Relaxed structures: TiRh4In3

In TiRh4In3, every Rh atom was replaced by Ni or Ir. Each began in the structure of TiRh4In3, and the atoms and the lattice relaxed within its symmetry.

TiRh4In3 (I4/mmm), relaxed in PBEsol (GPAW):
{"group": "I4/mmm", "cell": {"a": 4.269, "c": 13.886}, "sites": [["In", "2b", 0, 0, 0.5], ["In", "4e", 0, 0, 0.2501], ["Rh", "8g", 0, 0.5, 0.1195], ["Ti", "2a", 0, 0, 0]]}

TiNi4In3 (I4/mmm), relaxed in PBEsol (GPAW):
{"group": "I4/mmm", "cell": {"a": 4.328, "c": 12.236}, "sites": [["In", "2b", 0, 0, 0.5], ["In", "4e", 0, 0, 0.2464], ["Ni", "8g", 0, 0.5, 0.1177], ["Ti", "2a", 0, 0, 0]]}

TiIr4In3 (I4/mmm), relaxed in PBEsol (GPAW):
{"group": "I4/mmm", "cell": {"a": 4.217, "c": 14.374}, "sites": [["In", "2b", 0, 0, 0.5], ["In", "4e", 0, 0, 0.251], ["Ir", "8g", 0, 0.5, 0.1196], ["Ti", "2a", 0, 0, 0]]}

TiNi4In3 (I4/mmm), held on the lattice of TiRh4In3, relaxed in r2SCAN (VASP):
{"group": "I4/mmm", "cell": {"a": 4.31, "c": 13.836}, "sites": [["In", "2b", 0, 0, 0.5], ["In", "4e", 0, 0, 0.2439], ["Ni", "8g", 0, 0.5, 0.1139], ["Ti", "2a", 0, 0, 0]]}

TiNi4In3 (I4/mmm), held on the lattice of TiRh4In3, relaxed in PBEsol (GPAW):
{"group": "I4/mmm", "cell": {"a": 4.269, "c": 13.885}, "sites": [["In", "2b", 0, 0, 0.5], ["In", "4e", 0, 0, 0.244], ["Ni", "8g", 0, 0.5, 0.1147], ["Ti", "2a", 0, 0, 0]]}
